Tetragonal Y4Ti4Ga3Ge from first principles

This crystal was modelled from YZrGe (P4/nmm) by replacing Zr by Ti, then replacing 75% of the Ge by Si in an ordered pattern, then replacing Si by Ga.

How was it computed?
We optimised the atoms and lattice with plane-wave PBEsol, keeping the symmetry. For comparison we relaxed it with the hybrid HSE06 and the machine-learned potential PET-OMat-S.

Computing times, on virtual CPUs of a shared AMD EPYC server
Method | k-points | One run
PBEsol | 6×6×6 | 2.1 min on 1 CPU
r2SCAN | 6×6×6 | 2.1 min on 2 CPUs
HSE03 | 6×6×6 | 90 s on 16 CPUs
HSE06 | 6×6×6 | 1.7 min on 16 CPUs
PET-OMat-S | n/a | under 1 s on 1 CPU
One run is the wall time to compute the 12-atom cell from scratch, at fixed geometry with those k-points, plus any analysis of its bands, orbitals and charges, which differs between methods.

HSE06 tends to make a metal's bands too wide and its moments too large, so a GGA is often nearer to measurement. The spins were started parallel, and another order may lie lower.

Where are the atoms?
The crystal is tetragonal (I4mm). Its primitive cell in POSCAR format:
Y4Ti4Ga3Ge
1.0
-4.0433 4.0433 0
-4.0433 -4.0433 0
4.0433 0 7.6288
Ga Ge Y Ti
3 1 4 4
Direct
0.1291 0.1291 0.7583
0.6291 0.6291 0.7583
0.3715 0.8715 0.243
0.8703 0.3703 0.2407
0.9215 0.9215 0.343
0.4215 0.4215 0.343
0.579 0.079 0.658
0.079 0.579 0.658
0.9999 0.9996 0.9994
0.4996 0.4999 0.9994
0.9999 0.4999 0.9994
0.4996 0.9996 0.9994

What is known of its stability?
At 0 K, r2SCAN in a DFT program finds no imaginary vibration at the zone centre.

What does the calculation predict?
Formation energy (eV/atom): PBEsol gives −0.521, PET-OMat-S gives −0.504
Spin moment per atom (μB): PBEsol gives 0.03, HSE06 gives 0.32
Volume per atom (Å³): PBEsol gives 20.79, PET-OMat-S gives 21.60
Bulk modulus (GPa): PET-OMat-S gives 73

It has no band gap in PBEsol, and the states at the Fermi level are mainly Ti d and Y d. It has none in HSE03 or HSE06 either. With 8×8×8 k-points in place of 6×6×6, PBEsol gives a spin moment per atom of 0.00 μB.